HfTi4VN6 (P4/mmm)

This crystal was derived from HfTi4NbN6 (P4/mmm; itself made from TiN by substitution) by replacing Nb by V.

Our DFT code relaxed the cell in r2SCAN, with our DFT code's soft PAW datasets, plane waves to 500 eV, Gaussian smearing of 0.1 eV. That geometry also served for the hybrid HSE06 (our DFT code). A copy was also relaxed with PBEsol (our DFT code) and the machine-learned potential PET-OMAD-S.

Computing times, on virtual CPUs of a shared AMD EPYC server
Method | k-points | One run
r2SCAN (our DFT code) | 11×11×3 | 49 s on 1 CPU
r2SCAN (VASP) | 11×11×3 | not given
PBEsol (our DFT code) | 11×11×3 | 32 s on 1 CPU
mBEEF (VASP) | 11×11×3 | not given
r2SCAN+SOC (our DFT code) | 11×11×3 | 2.2 min on 2 CPUs
HSE06 (our DFT code) | 10×10×3 | 57 s on 6 CPUs
PET-OMAD-S | n/a | under 1 s on 1 CPU
One run is the wall time to compute the 12-atom cell from scratch, at fixed geometry with those k-points, plus any analysis of its bands, orbitals and charges, which differs between methods.

HSE06 tends to make a metal's bands too wide and its moments too large, so a GGA is often nearer to measurement. The density of states is a broadened average over interpolated bands, and can be 20% or more from the value at the Fermi level itself.

Property | r2SCAN | HSE06 | PBEsol | PET-OMAD-S
Formation energy (eV/atom) | −1.777 | n/a | −1.756 | −1.797
Volume per atom (Å³) | 9.78 | n/a | 9.59 | 9.57
Bulk modulus (GPa) | n/a | n/a | 293 | 264
Density of states within 0.4 eV of E_F (states/eV per atom) | 0.51 | 0.38 | 0.50 | n/a
Shear modulus (GPa) | n/a | n/a | 190 | 154
Debye temperature from elasticity (K) | n/a | n/a | 793 | 715
Highest phonon at Γ (cm⁻¹) | n/a | n/a | 656 | 645

It has no band gap in r2SCAN, and the states at the Fermi level are mainly Ti d and V d. It has none in HSE06 either. The hybrid HISS in our DFT code has no result, as its electronic state failed the program's own checks.

At 0 K, PBEsol finds an imaginary vibration in a supercell of 384 atoms, which may only come from too few k-points.

Tetragonal, P4/mmm (No. 123), with a = 3.026 Å, c = 12.813 Å
N 2g (0, 0, 0.1736), 1c (1/2, 1/2, 0), 2h (1/2, 1/2, 0.3387), 1b (0, 0, 1/2)
Ti 2g (0, 0, 0.3407), 2h (1/2, 1/2, 0.1784)
V 1d (1/2, 1/2, 1/2)
Hf 1a (0, 0, 0)